Sc2Al2SiO8 (C2/m)

This crystal was derived from Sc2Ga2SiO8 (C2/m; itself made from Ga4GeO8 by substitution) by replacing Ga by Al.

Method
The DFT code relaxed the cell in PBEsol, with the DFT code's soft PAW datasets, plane waves to 420 eV, Gaussian smearing of 0.02 eV. That geometry also served for the hybrid PBEsol0 and r2SCAN. A copy was also relaxed with the machine-learned potential SevenNet-0.

Computing times, on virtual CPUs of a shared Intel Xeon (Granite Rapids) server
Method | k-points | One run
PBEsol | 9×9×9 | 2.4 min on 2 CPUs
r2SCAN | 9×9×9 | 4.8 min on 1 CPU
PBEsol0 | 5×5×5 | 5.2 min on 2 CPUs
SevenNet-0 | n/a | under 1 s on 1 CPU
One run is the wall time to compute the 13-atom cell from scratch, at fixed geometry with those k-points, plus any analysis of its bands, orbitals and charges, which differs between methods.

Structure
data_Sc2Al2SiO8
_symmetry_space_group_name_H-M 'C2/m'
_symmetry_Int_Tables_number 12
_cell_length_a 11.377
_cell_length_b 2.895
_cell_length_c 9.596
_cell_angle_alpha 90
_cell_angle_beta 123.61
_cell_angle_gamma 90
loop_
_atom_site_label
_atom_site_fract_x
_atom_site_fract_y
_atom_site_fract_z
O1 0.1397 0 0.716
O2 0.4065 0 0.0173
O3 0.3479 0 0.517
O4 0.1131 0 0.2272
Si1 0 0 0
Sc1 0.4591 0 0.2569
Al1 0.2471 0 0.6303

Sc has 6 O at 1.94 to 2.41 Å; Al has 6 O at 1.81 to 2.02 Å; Si has 6 O at 1.82 to 1.86 Å.

Stability
At 0 K, SevenNet-0 finds no imaginary vibration in a supercell of 26 atoms.

Properties
Property | Method and value
Band gap (eV) | PBEsol gives 3.80, PBEsol0 gives 6.39, r2SCAN gives 4.42
Formation energy (eV/atom) | PBEsol gives −3.079, SevenNet-0 gives −3.016
Volume per atom (Å³) | PBEsol gives 10.12, SevenNet-0 gives 10.41
Bulk modulus (GPa) | SevenNet-0 gives 157
Harmonic-mean hole mass (m_e) | PBEsol gives 1.82, r2SCAN gives 1.90

In PBEsol the gap is nearly direct; the valence edge is mainly O p; the conduction edge is mainly Sc d.